Relaxed structures: Ta5NbC2N4

A uniaxial stress strained Ta5NbC2N4 along [001]. Positive strain is tensile. Indices refer to the conventional cell of the ordered crystal (Cm). The atoms and the rest of the lattice relaxed, so that the only stress is the imposed one.

Ta5NbC2N4 (Cm), -1.5% uniaxial strain along [001], relaxed in r2SCAN (VASP):
{"group": "Cm", "cell": {"a": 10.493, "b": 5.86, "c": 5.169, "beta": 118.99}, "sites": [["C", "2a", 0.0005, 0.5, 0.3923], ["C", "2a", 0.1951, 0, 0.0026], ["N", "2a", 0.0011, 0, 0.3944], ["N", "2a", 0.1976, 0.5, 0.0023], ["N", "2a", 0.3041, 0.5, 0.6101], ["N", "2a", 0.3042, 0, 0.6088], ["Nb", "2a", 0.4975, 0.5, 0.9979], ["Ta", "2a", 0.4994, 0, 0.9913], ["Ta", "4b", 0.1663, 0.2501, 0.6668], ["Ta", "4b", 0.334, 0.2466, 0.3334]]}

Ta5NbC2N4 (Cm), -1.5% uniaxial strain along [001], relaxed in PBE (VASP):
{"group": "Cm", "cell": {"a": 10.526, "b": 5.879, "c": 5.185, "beta": 118.98}, "sites": [["C", "2a", 0.0005, 0.5, 0.3934], ["C", "2a", 0.1955, 0, 0.0025], ["N", "2a", 0.001, 0, 0.3941], ["N", "2a", 0.1976, 0.5, 0.0025], ["N", "2a", 0.304, 0, 0.6083], ["N", "2a", 0.3042, 0.5, 0.6102], ["Nb", "2a", 0.4976, 0.5, 0.9978], ["Ta", "2a", 0.4991, 0, 0.9913], ["Ta", "4b", 0.1662, 0.2501, 0.6667], ["Ta", "4b", 0.3341, 0.247, 0.3333]]}

Ta5NbC2N4 (Cm), +1.5% uniaxial strain along [001], relaxed in r2SCAN (VASP):
{"group": "Cm", "cell": {"a": 10.483, "b": 5.836, "c": 5.327, "beta": 120.03}, "sites": [["C", "2a", 0.0004, 0.5, 0.39], ["C", "2a", 0.1943, 0, 0.9998], ["N", "2a", 0.001, 0, 0.3925], ["N", "2a", 0.1967, 0.5, 0.0004], ["N", "2a", 0.305, 0, 0.6081], ["N", "2a", 0.3053, 0.5, 0.611], ["Nb", "2a", 0.4976, 0.5, 0.0022], ["Ta", "2a", 0.4993, 0, 0.9956], ["Ta", "4b", 0.1671, 0.25, 0.6678], ["Ta", "4b", 0.3331, 0.2467, 0.3324]]}

Ta5NbC2N4 (Cm), +1.5% uniaxial strain along [001], relaxed in PBE (VASP):
{"group": "Cm", "cell": {"a": 10.515, "b": 5.855, "c": 5.343, "beta": 120.02}, "sites": [["C", "2a", 0.0004, 0.5, 0.3909], ["C", "2a", 0.1946, 0, 0.9996], ["N", "2a", 0.0009, 0, 0.3921], ["N", "2a", 0.1966, 0.5, 0.0005], ["N", "2a", 0.3048, 0, 0.6076], ["N", "2a", 0.3055, 0.5, 0.6111], ["Nb", "2a", 0.4978, 0.5, 0.002], ["Ta", "2a", 0.4991, 0, 0.9957], ["Ta", "4b", 0.1671, 0.25, 0.6678], ["Ta", "4b", 0.3331, 0.2471, 0.3324]]}

Ta5NbC2N4 (Cm), +3% uniaxial strain along [001], relaxed in r2SCAN (VASP):
{"group": "Cm", "cell": {"a": 10.481, "b": 5.826, "c": 5.405, "beta": 120.53}, "sites": [["C", "2a", 0.0003, 0.5, 0.3894], ["C", "2a", 0.1937, 0, 0.9982], ["N", "2a", 0.001, 0, 0.3919], ["N", "2a", 0.1961, 0.5, 0.9994], ["N", "2a", 0.3055, 0, 0.6079], ["N", "2a", 0.3061, 0.5, 0.6115], ["Nb", "2a", 0.4976, 0.5, 0.0042], ["Ta", "2a", 0.4992, 0, 0.9978], ["Ta", "4b", 0.1676, 0.25, 0.6681], ["Ta", "4b", 0.3326, 0.2468, 0.3316]]}

Ta5NbC2N4 (Cm), +3% uniaxial strain along [001], relaxed in PBE (VASP):
{"group": "Cm", "cell": {"a": 10.513, "b": 5.845, "c": 5.422, "beta": 120.53}, "sites": [["C", "2a", 0.0003, 0.5, 0.3903], ["C", "2a", 0.194, 0, 0.9979], ["N", "2a", 0.0009, 0, 0.3915], ["N", "2a", 0.196, 0.5, 0.9994], ["N", "2a", 0.3053, 0, 0.6074], ["N", "2a", 0.3063, 0.5, 0.6116], ["Nb", "2a", 0.4979, 0.5, 0.0042], ["Ta", "2a", 0.499, 0, 0.998], ["Ta", "4b", 0.1676, 0.2499, 0.6682], ["Ta", "4b", 0.3325, 0.2472, 0.3317]]}

Ta5NbC2N4 (Cm), +3% uniaxial strain along [001], other dimensions held, relaxed in r2SCAN (VASP):
{"group": "Cm", "cell": {"a": 10.564, "b": 5.847, "c": 5.405, "beta": 120.25}, "sites": [["C", "2a", 0.0003, 0.5, 0.3888], ["C", "2a", 0.1937, 0, 0.9992], ["N", "2a", 0.001, 0, 0.3914], ["N", "2a", 0.1959, 0.5, 0], ["N", "2a", 0.3058, 0, 0.6089], ["N", "2a", 0.306, 0.5, 0.6123], ["Nb", "2a", 0.4976, 0.5, 0.0031], ["Ta", "2a", 0.4993, 0, 0.9963], ["Ta", "4b", 0.1673, 0.25, 0.6679], ["Ta", "4b", 0.3329, 0.2466, 0.332]]}

Ta5NbC2N4 (Cm), +3% uniaxial strain along [001], other dimensions held, relaxed in PBE (VASP):
{"group": "Cm", "cell": {"a": 10.597, "b": 5.867, "c": 5.422, "beta": 120.23}, "sites": [["C", "2a", 0.0004, 0.5, 0.3897], ["C", "2a", 0.194, 0, 0.999], ["N", "2a", 0.001, 0, 0.3911], ["N", "2a", 0.1958, 0.5, 0], ["N", "2a", 0.3055, 0, 0.6085], ["N", "2a", 0.3062, 0.5, 0.6124], ["Nb", "2a", 0.4978, 0.5, 0.003], ["Ta", "2a", 0.4991, 0, 0.9965], ["Ta", "4b", 0.1673, 0.25, 0.6679], ["Ta", "4b", 0.3329, 0.247, 0.332]]}
